Relaxed structures: GaAlNAs

Films of GaAlNAs with (11-20) faces were cut to different thicknesses. Each has the bulk's composition, and bare surfaces. Indices refer to the conventional cell of the ordered crystal (P3m1). The in-plane lattice was held at the bulk's, and all atoms relaxed.

The (11-20) surface of GaAlNAs (P3m1), 10.8 Å film, relaxed in PBE:
24
Lattice="6.0285 0 0 0 6.2633 0 0 0 22.0394" pbc="T T F"
As 0.754 2.957 5.86
Al 5.672 4.87 6.784
Ga 2.822 3.369 7.19
N 3.913 4.941 7.232
Al 5.709 2.202 8.026
As 0.831 0.105 8.201
N 3.828 2.075 8.414
Ga 3.31 0.032 8.506
As 0.827 3.191 9.954
Al 5.802 5.341 10.138
Ga 3.331 3.183 10.162
N 3.893 5.313 10.246
N 3.893 2.181 11.793
Ga 3.331 0.051 11.877
Al 5.802 2.21 11.902
As 0.827 0.059 12.085
Ga 3.31 3.163 13.533
N 3.828 5.207 13.625
As 0.831 3.237 13.838
Al 5.709 5.334 14.013
Ga 2.822 0.237 14.85
N 3.913 1.809 14.808
Al 5.672 1.738 15.255
As 0.754 6.089 16.179
